Computed properties of TaW2Ge (Ama2)

TaW2Ge was derived from Nb3Sn (Pm-3n) by replacing Nb by W, then replacing 33.3% of the W by Ta in an ordered pattern, then replacing Sn by Ge.

Method
r2SCAN: meta-GGA DFT (VASP), gave the structure
PBEsol: plane-wave DFT (GPAW), relaxed for itself
SevenNet-0: machine-learned potential, relaxed for itself
N12: plane-wave DFT (VASP), relaxed for itself

Computing times, on virtual CPUs of a shared Intel Xeon server
Method | k-points | One run
r2SCAN (VASP) | 7×7×7 | not given
r2SCAN (GPAW) | 7×7×7 | 2 min on 8 CPUs
PBEsol (GPAW) | 7×7×7 | 2.5 min on 2 CPUs
N12 (VASP) | 7×7×7 | not given
SCAN (VASP) | 7×7×7 | not given
SevenNet-0 | n/a | under 1 s on 1 CPU
One run is the wall time to compute the 8-atom cell from scratch, at fixed geometry with those k-points, plus any analysis of its bands, orbitals and charges, which differs between methods.

N12 is a nonseparable gradient functional of the Minnesota family, fitted to molecules and solids. The density of states is a broadened average over interpolated bands, and can be 20% or more from the value at the Fermi level itself.

Structure
The crystal is orthorhombic (Ama2). Its primitive cell in fractional coordinates:
a, b, c = 5.02, 5.021, 5.02 Å; α, β, γ = 90°, 90.08°, 90°
Ta 0.2514 0 0.4987
Ta 0.9987 0.5 0.7514
W 0.7505 0 0.4988
W 0.5007 0.75 0.0007
W 0.5007 0.25 0.0007
W 0.9988 0.5 0.2505
Ge 0.0004 0 0.9988
Ge 0.4988 0.5 0.5004

Properties
Property | Method and value
Formation energy (eV/atom) | r2SCAN gives −0.019, PBEsol gives −0.065, SevenNet-0 gives −0.161, N12 gives −0.112
Volume per atom (Å³) | r2SCAN gives 15.81, PBEsol gives 15.60, SevenNet-0 gives 15.91, N12 gives 15.58
Bulk modulus (GPa) | SevenNet-0 gives 263
Density of states at E_F (states/eV per atom) | r2SCAN gives 0.39, PBEsol gives 0.41, N12 gives 0.42

It has no band gap in r2SCAN, and the states at the Fermi level are mainly W d and Ta d.

Stability
At 0 K, SevenNet-0 finds no imaginary vibration in a supercell of 64 atoms.